Cubic Sc4PbTe3 from first principles

This crystal was derived from Sc4GeTe3 (Cmmm) by rearranging the Ge and Te atoms into a pattern of space group Immm, then replacing Ge by Pb.

Structure relaxed by PBEsol in the program VASP. Also run on that structure: the hybrid HSE06 (VASP). Relaxed separately: the machine-learned potential MACE-MPA-0 and r2SCAN (VASP).

Computing times, on virtual CPUs of a shared Intel Xeon server
Method | k-points | One run
PBEsol (VASP) | 6×6×6 | 99 s on 1 CPU
r2SCAN+SOC (VASP) | 6×6×6 | 3.5 min on 8 CPUs
r2SCAN (VASP) | 6×6×6 | 80 s on 6 CPUs
HSE06 (VASP) | 6×6×6 | 11 min on 16 CPUs
sX-LDA (VASP) | 4×4×4 | 18 min on 16 CPUs
MACE-MPA-0 | n/a | under 1 s on 1 CPU
One run is the wall time to compute the 8-atom cell from scratch, at fixed geometry with those k-points, plus any analysis of its bands, orbitals and charges, which differs between methods. HSE06 (VASP) takes its exact exchange from every second k-point along each axis.

PBEsol: This metal's phonons change too much with the k-mesh or smearing to give. HSE06 tends to make a metal's bands too wide and its moments too large, so a GGA is often nearer to measurement. The density of states is a broadened average over interpolated bands, and can be 20% or more from the value at the Fermi level itself.

data_Sc4PbTe3
_symmetry_space_group_name_H-M 'Pm-3m'
_symmetry_Int_Tables_number 221
_cell_length_a 5.828
_cell_length_b 5.828
_cell_length_c 5.828
_cell_angle_alpha 90
_cell_angle_beta 90
_cell_angle_gamma 90
loop_
_atom_site_label
_atom_site_fract_x
_atom_site_fract_y
_atom_site_fract_z
Sc1 0 0.5 0.5
Sc2 0 0 0
Pb1 0.5 0.5 0.5
Te1 0 0 0.5

Property | PBEsol | HSE06 | MACE-MPA-0 | r2SCAN
Formation energy (eV/atom) | −1.005 | n/a | −0.963 | −1.139
Volume per atom (Å³) | 24.75 | n/a | 25.85 | 25.80
Bulk modulus (GPa) | 70 | n/a | 58 | 67
Density of states at E_F (states/eV per atom) | 0.49 | 0.31 | n/a | 0.50
Shear modulus (GPa) | 35 | n/a | 33 | 38
Debye temperature from elasticity (K) | 266 | n/a | 260 | 278

It has no band gap in PBEsol, and the states at the Fermi level are mainly Sc d. It has none in HSE06 either. GAM in the program VASP disagrees on the formation energy, giving −0.366 eV/atom.

At 0 K, PBEsol finds no imaginary vibration at the zone centre.